MgNi6P4 (P-6m2)

This crystal was modelled from MgFe6As4 (P-6m2) by replacing Fe by Ni, then replacing As by P.

Method
Structure relaxed by r2SCAN in the program VASP. Also run on that structure: the hybrid HSE06 (VASP). Relaxed separately: PBEsol (VASP) and the machine-learned potential MACE-MPA-0.

Computing times, on virtual CPUs of a shared Intel Xeon server
Method | k-points | One run
r2SCAN (VASP) | 6×6×10 | not given
PBEsol (VASP) | 6×6×10 | not given
LAK (VASP) | 6×6×10 | not given
r2SCAN-L (VASP) | 6×6×10 | not given
HSE06 (VASP) | 6×6×10 | not given
MACE-MPA-0 | n/a | under 1 s on 1 CPU
PBEsol+DMFT (w2dynamics) | 10×6×6 | 8.4 min on 8 CPUs
One run is the wall time to compute the 11-atom cell from scratch, at fixed geometry with those k-points, plus any analysis of its bands, orbitals and charges, which differs between methods. HSE06 (VASP) takes its exact exchange from every second k-point along each axis. DMFT's k-points and times are for primitive cells, which can have fewer atoms, and one run covers its bands and all the iterations of its loop.

The properties listed below are for a state with no moment on Ni. The formation energy's elemental references include orthorhombic P. HSE06 tends to make a metal's bands too wide and its moments too large, so a GGA is often nearer to measurement. The density of states is a broadened average over interpolated bands, and can be 20% or more from the value at the Fermi level itself.

Structure
The crystal is hexagonal (P-6m2). Its primitive cell in POSCAR format:
MgNi6P4
1.0
6.6181 0 0
-3.3091 5.7315 0
0 0 3.4127
Mg Ni P
1 6 4
Direct
0 0 0
0.5368 0.4632 0
0.9264 0.4632 0
0.5368 0.0736 0
0.1981 0.8019 0.5
0.6038 0.8019 0.5
0.1981 0.3962 0.5
0.3333 0.6667 0
0.8174 0.1826 0.5
0.3652 0.1826 0.5
0.8174 0.6348 0.5

Stability
At 0 K, MACE-MPA-0 finds no imaginary vibration in a supercell of 22 atoms.

Properties
Property | r2SCAN | HSE06 | PBEsol | MACE-MPA-0
Formation energy (eV/atom) | −0.550 | n/a | −0.606 | −0.526
Volume per atom (Å³) | 11.77 | n/a | 11.65 | 11.90
Bulk modulus (GPa) | n/a | n/a | n/a | 148
Density of states within 0.4 eV of E_F (states/eV per atom) | 0.48 | 0.32 | 0.51 | n/a

It has no band gap in r2SCAN, and the states at the Fermi level are mainly Ni d. It has none in HSE06 either. Dynamical mean-field theory (PBEsol+DMFT in w2dynamics; U = 8.5 eV and J = 0.93 eV on Ni d; a static U of 2 eV on P p) describes the paramagnet at 600 K. Such results depend on U and J, and some true Mott insulators stay metals. The paramagnet is a Fermi liquid. It has a mass enhancement of 1.2 and no large unscreened d moment.